Crystal record: Cu3SbP2Cl2 (Fmm2)

The starting structure is that of Cu3SbS4 (I-42m), with S replaced by equal parts of P and Cl in one ordered arrangement.

We optimised the atoms and lattice with plane-wave PBE in VASP, keeping the symmetry. For comparison we relaxed it with the machine-learned potential PET-OMAD-S.

Computing times, on virtual CPUs of a shared server
Method | k-points | One run
PBE (VASP) | 8×8×8 | 2.8 min on 4 CPUs
PET-OMAD-S | n/a | under 1 s on 1 CPU
One run is the wall time to compute the 8-atom cell from scratch, at fixed geometry with those k-points, plus any analysis of its bands, orbitals and charges, which differs between methods.

A machine-learned potential finds that this structure, once disturbed, distorts and gains at least 49 meV per atom. The formation energy's elemental references include orthorhombic P.

The crystal is orthorhombic (Fmm2). Its primitive cell in fractional coordinates:
a, b, c = 7.386, 6.836, 5.356 Å; α, β, γ = 73.44°, 62.53°, 44.03°
P 0.5416 0.1455 0.4584
P 0.1455 0.5416 0.8545
Cl 0.8325 0.4234 0.5766
Cl 0.4234 0.8325 0.1675
Cu 0.7855 0.7855 0.7145
Cu 0.2855 0.2855 0.2145
Cu 0.5009 0.5009 0.4991
Sb 0.9851 0.9851 0.0149

Cu has 2 Cl at 2.32 to 2.52 and 2 P at 2.27 to 2.29 Å.

At 0 K, PET-OMAD-S finds it unstable, with imaginary vibration at the zone centre (down to 46i cm⁻¹).

Property | PBE | PET-OMAD-S
Band gap (eV) | 0.02 | n/a
Formation energy (eV/atom) | −0.099 | −0.103
Volume per atom (Å³) | 20.79 | 19.34